Tetragonal Na2Fe2OTe2 from first principles

Na2Fe2OTe2 was derived from Na2Fe2OSe2 (I4/mmm) by replacing Se by Te.

The geometry is from r2SCAN (our DFT code, 500 eV cutoff) under symmetry constraints. Single-point runs followed with PBEsol+SOC (VASP). Values from PBEsol (our DFT code) and the machine-learned potential CHGNet 0.3.0 follow a separate relaxation.

Computing times, on virtual CPUs of a shared Intel Xeon server
Method | k-points | One run
r2SCAN (our DFT code) | 9×9×9 | 2.4 min on 2 CPUs
PBEsol (our DFT code) | 9×9×9 | 1.7 min on 2 CPUs
PBEsol+SOC (VASP) | 9×9×9 | not given
r2SCAN (our DFT code, second run) | 9×9×9 | 86 s on 2 CPUs
HSE06 (our DFT code) | 7×7×7 | 70 s on 12 CPUs
CHGNet 0.3.0 | n/a | under 1 s on 1 CPU
PBEsol+DMFT (w2dynamics) | 8×8×8 | not given
One run is the wall time to compute the 7-atom cell from scratch, at fixed geometry with those k-points, plus any analysis of its bands, orbitals and charges, which differs between methods. DMFT's k-points and times are for primitive cells, which can have fewer atoms, and one run covers its bands and all the iterations of its loop.

The density of states is a broadened average over interpolated bands, and can be 20% or more from the value at the Fermi level itself. Bulk Na2Fe2OTe2 was computed with parallel spins. At its relaxed geometry under PBEsol, the lower of two antiparallel starts ends within 15 meV per magnetic atom, so the true order is left open.

Tetragonal, I4/mmm (No. 139), with a = 4.248 Å, c = 15.578 Å
O 2a (0, 0, 0)
Na 4e (0, 0, 0.1661)
Fe 4c (0, 1/2, 0)
Te 4e (0, 0, 0.3744)

At 0 K, r2SCAN finds no imaginary vibration at the zone centre.

Property | r2SCAN | PBEsol | PBEsol+SOC | CHGNet 0.3.0
Formation energy (eV/atom) | −0.827 | −0.550 | n/a | n/a
Spin moment per atom (μB) | 1.14 | 1.11 | 1.13 | n/a
Volume per atom (Å³) | 20.08 | 19.33 | n/a | 20.73
Bulk modulus (GPa) | n/a | 45 | n/a | 42
Density of states at E_F (states/eV per atom) | 0.27 | 0.64 | 0.55 | n/a
Shear modulus (GPa) | n/a | 19 | n/a | 12
Debye temperature from elasticity (K) | n/a | 234 | n/a | 193
Highest phonon at Γ (cm⁻¹) | 305 | n/a | n/a | 285

It has no band gap in r2SCAN, and the states at the Fermi level are mainly Fe d. LDA in the program VASP disagrees on the density of states at E_F, giving 0.85 states/eV per atom. Dynamical mean-field theory (PBEsol+DMFT in w2dynamics; U = 7.2 eV and J = 0.82 eV on Fe d; a static U of 8 eV on O p and 2 eV on Te p) describes the paramagnet at 600 K. Such results depend on U and J, and a gap is typically 0.6 eV off. The paramagnet is an insulator, whose states are 44% Fe d just below the gap and 88% just above. It has a gap of about 0.3 eV and unscreened d moments of up to 3.4 μB.